Relaxed structures: Mn3Ni9Ga4

Biaxial strain was applied to Mn3Ni9Ga4 in the (001) plane. Positive strain is tensile. The atoms and the rest of the lattice relaxed, so that the only stress is the imposed one.

Mn3Ni9Ga4 (P4/mmm), spin-polarized, relaxed in PBE (VASP):
{"group": "P4/mmm", "cell": {"a": 5.371, "c": 6.685}, "sites": [["Ga", "1a", 0, 0, 0], ["Ga", "1c", 0.5, 0.5, 0], ["Ga", "2e", 0, 0.5, 0.5], ["Mn", "1b", 0, 0, 0.5], ["Mn", "2f", 0, 0.5, 0], ["Ni", "1d", 0.5, 0.5, 0.5], ["Ni", "8r", 0.2531, 0.2531, 0.2512]]}

Mn3Ni9Ga4 (P4/mmm), -1.6% biaxial strain in the (001) plane, spin-polarized, relaxed in PBE (VASP):
{"group": "P4/mmm", "cell": {"a": 5.285, "c": 6.837}, "sites": [["Ga", "1a", 0, 0, 0], ["Ga", "1c", 0.5, 0.5, 0], ["Ga", "2e", 0, 0.5, 0.5], ["Mn", "1b", 0, 0, 0.5], ["Mn", "2f", 0, 0.5, 0], ["Ni", "1d", 0.5, 0.5, 0.5], ["Ni", "8r", 0.253, 0.253, 0.251]]}

Mn3Ni9Ga4 (P4/mmm), -0.8% biaxial strain in the (001) plane, spin-polarized, relaxed in PBE (VASP):
{"group": "P4/mmm", "cell": {"a": 5.328, "c": 6.762}, "sites": [["Ga", "1a", 0, 0, 0], ["Ga", "1c", 0.5, 0.5, 0], ["Ga", "2e", 0, 0.5, 0.5], ["Mn", "1b", 0, 0, 0.5], ["Mn", "2f", 0, 0.5, 0], ["Ni", "1d", 0.5, 0.5, 0.5], ["Ni", "8r", 0.2531, 0.2531, 0.2511]]}

Mn3Ni9Ga4 (P4/mmm), +0.8% biaxial strain in the (001) plane, spin-polarized, relaxed in PBE (VASP):
{"group": "P4/mmm", "cell": {"a": 5.414, "c": 6.607}, "sites": [["Ga", "1a", 0, 0, 0], ["Ga", "1c", 0.5, 0.5, 0], ["Ga", "2e", 0, 0.5, 0.5], ["Mn", "1b", 0, 0, 0.5], ["Mn", "2f", 0, 0.5, 0], ["Ni", "1d", 0.5, 0.5, 0.5], ["Ni", "8r", 0.2531, 0.2531, 0.2513]]}

Mn3Ni9Ga4 (P4/mmm), +1.6% biaxial strain in the (001) plane, spin-polarized, relaxed in PBE (VASP):
{"group": "P4/mmm", "cell": {"a": 5.457, "c": 6.524}, "sites": [["Ga", "1a", 0, 0, 0], ["Ga", "1c", 0.5, 0.5, 0], ["Ga", "2e", 0, 0.5, 0.5], ["Mn", "1b", 0, 0, 0.5], ["Mn", "2f", 0, 0.5, 0], ["Ni", "1d", 0.5, 0.5, 0.5], ["Ni", "8r", 0.2531, 0.2531, 0.2513]]}

Mn3Ni9Ga4 (P4/mmm), +1.6% biaxial strain in the (001) plane, other dimensions held, spin-polarized, relaxed in PBE (VASP):
{"group": "P4/mmm", "cell": {"a": 5.457, "c": 6.685}, "sites": [["Ga", "1a", 0, 0, 0], ["Ga", "1c", 0.5, 0.5, 0], ["Ga", "2e", 0, 0.5, 0.5], ["Mn", "1b", 0, 0, 0.5], ["Mn", "2f", 0, 0.5, 0], ["Ni", "1d", 0.5, 0.5, 0.5], ["Ni", "8r", 0.2534, 0.2534, 0.2513]]}
